Relaxed structures: V3FeN

In V3FeN, a fraction x of the Fe atoms was replaced by Al. Every composition used one cell of 10 atoms with 2 of these sites, and the atoms and the lattice relaxed.

V3FeN (Cmcm), relaxed in PBEsol (our DFT code):
{"group": "Cmcm", "cell": {"a": 2.816, "b": 9.935, "c": 7.678}, "sites": [["Fe", "4c", 0, 0.2556, 0.25], ["N", "4a", 0, 0, 0], ["V", "4c", 0, 0.0508, 0.75], ["V", "8f", 0, 0.3675, 0.5508]]}

V3FeN (Cmcm), relaxed in SG4 (VASP):
{"group": "Cmcm", "cell": {"a": 2.82, "b": 9.944, "c": 7.686}, "sites": [["Fe", "4c", 0, 0.2554, 0.25], ["N", "4a", 0, 0, 0], ["V", "4c", 0, 0.0505, 0.75], ["V", "8f", 0, 0.3675, 0.5507]]}

V3FeN (Cmcm), relaxed in HISS (our DFT code):
{"group": "Cmcm", "cell": {"a": 2.816, "b": 9.852, "c": 7.617}, "sites": [["Fe", "4c", 0, 0.2547, 0.25], ["N", "4a", 0, 0, 0], ["V", "4c", 0, 0.0505, 0.75], ["V", "8f", 0, 0.3667, 0.5568]]}

V6AlFeN2 (Amm2), relaxed in SG4 (VASP):
{"group": "Amm2", "cell": {"a": 7.832, "b": 2.836, "c": 10.142}, "sites": [["Al", "2b", 0.5, 0, 0.7451], ["Fe", "2a", 0, 0, 0.2559], ["N", "4c", 0.247, 0, 0.0014], ["V", "2a", 0, 0, 0.9578], ["V", "2b", 0.5, 0, 0.0289], ["V", "4c", 0.2, 0, 0.6335], ["V", "4c", 0.2754, 0, 0.3714]]}

V6AlFeN2 (Amm2), relaxed in r2SCAN (our DFT code):
{"group": "Amm2", "cell": {"a": 7.838, "b": 2.856, "c": 10.168}, "sites": [["Al", "2b", 0.5, 0, 0.7441], ["Fe", "2a", 0, 0, 0.2573], ["N", "4c", 0.2464, 0, 0.001], ["V", "2a", 0, 0, 0.9545], ["V", "2b", 0.5, 0, 0.0302], ["V", "4c", 0.1978, 0, 0.6343], ["V", "4c", 0.2801, 0, 0.3717]]}

V6AlFeN2 (Amm2), relaxed in HSE06 (our DFT code):
{"group": "Amm2", "cell": {"a": 7.75, "b": 2.864, "c": 10.039}, "sites": [["Al", "2b", 0.5, 0, 0.7442], ["Fe", "2a", 0, 0, 0.2547], ["N", "4c", 0.2462, 0, 0.001], ["V", "2a", 0, 0, 0.9498], ["V", "2b", 0.5, 0, 0.032], ["V", "4c", 0.1959, 0, 0.6346], ["V", "4c", 0.2862, 0, 0.3741]]}

V6AlFeN2 (Amm2), relaxed in HISS (our DFT code):
{"group": "Amm2", "cell": {"a": 7.699, "b": 2.867, "c": 9.968}, "sites": [["Al", "2b", 0.5, 0, 0.7417], ["Fe", "2a", 0, 0, 0.2583], ["N", "4c", 0.2474, 0, 0.9997], ["V", "2a", 0, 0, 0.9543], ["V", "2b", 0.5, 0, 0.0335], ["V", "4c", 0.1913, 0, 0.6343], ["V", "4c", 0.2895, 0, 0.3722]]}

V3AlN (Cmcm), relaxed in PBEsol (our DFT code):
{"group": "Cmcm", "cell": {"a": 2.867, "b": 10.338, "c": 7.941}, "sites": [["Al", "4c", 0, 0.2575, 0.25], ["N", "4a", 0, 0, 0], ["V", "4c", 0, 0.0257, 0.75], ["V", "8f", 0, 0.3747, 0.5358]]}

V3AlN (Cmcm), relaxed in HISS (our DFT code):
{"group": "Cmcm", "cell": {"a": 2.917, "b": 10.101, "c": 7.773}, "sites": [["Al", "4c", 0, 0.2596, 0.25], ["N", "4a", 0, 0, 0], ["V", "4c", 0, 0.0307, 0.75], ["V", "8f", 0, 0.373, 0.5463]]}
